Hexagonal Ho3Ni11C4 from first principles

The starting structure is that of Gd3Co11B4 (Cmmm), with Gd replaced by Ho, Co replaced by Ni, and B replaced by C.

Method
VASP relaxed the atoms and the lattice in PBE, with PBE PAW potentials (C, Ni_pv, Ho_3), a 520 eV cutoff, Gaussian smearing of 0.1 eV and 6×6×3 k-points along the computed cell's own vectors. The spins are collinear and spin–orbit coupling is left out, so no moment has an orbital part. An atom's moment is the part within a sphere round it, so the atoms' moments needn't add up to the cell's.

Computing times, on virtual CPUs of a shared server
Method | k-points | Work | Runs | Total CPU time
PBE (VASP) | 6×6×3 | 1 cell of 18 atoms, relaxed | 5 | 1.9 h
A total includes any relaxation, mostly from another method's geometry, and further runs for band edges, spin states, other properties or references, whose cells and meshes can differ.

The 4f electrons of Ho are frozen in the core, as in Ho³⁺, so no computed moment includes theirs. By Hund's rules the free ion has 10 μB, from spin and orbit together, and a crystal's field can lower that. The PBE formation energy is against the pure elements, each relaxed by the same method, and has no fitted corrections. In a test on known compounds, such values lay typically 0.05 eV per atom from measured enthalpies, and over 0.18 in one case of ten. It doesn't show whether the crystal is stable against other compounds.

Structure
The crystal is hexagonal (P6/mmm). Its 18-atom cell in extended XYZ format, in Å:
18
Lattice="2.4984 -4.3273 0 2.4984 4.3273 0 0 0 9.6726" pbc="T T T"
C 2.498 1.442 6.283
C 2.498 -1.442 3.39
C 2.498 -1.442 6.283
C 2.498 1.442 3.39
Ni 1.249 -2.164 7.63
Ni 1.249 2.164 7.63
Ni 2.498 0 2.043
Ni 2.498 1.442 0
Ni 1.249 -2.164 2.043
Ni 2.498 0 7.63
Ni 1.249 2.164 2.043
Ni 1.249 2.164 4.836
Ni 2.498 -1.442 0
Ni 2.498 0 4.836
Ni 1.249 -2.164 4.836
Ho 0 0 6.391
Ho 0 0 3.281
Ho 0 0 0

Spin moments in μB, without the 4f electrons of Ho, in the same order of atoms:
PBE: 0.00 0.00 0.00 0.00 0.00 0.00 0.00 0.00 0.00 0.00 0.00 0.00 0.00 0.00 0.00 0.00 0.00 0.00

Results
Property | Method and value
Net spin moment of the 18-atom cell, without the 4f electrons of Ho | PBE gives 0.00 μB
Formation energy | PBE gives −0.151 eV/atom
Volume | PBE gives 11.62 Å³ per atom

In PBE the state given has no atom with a moment of 0.1 μB or more, and no gap or one of under 0.1 eV. Its spins started with sizes of 1.5 μB on Ni. The crystal was first relaxed from a start with parallel spins, and two other patterns of signs were then tried at that geometry. Both ended with much the same moments as the first. An order that wasn't tried may lie lower. The relaxation kept the symmetry of the atoms and their starting spins. Any distortions of under 0.02 Å were then averaged out. The crystal started in the space group Cmmm and ended in P6/mmm.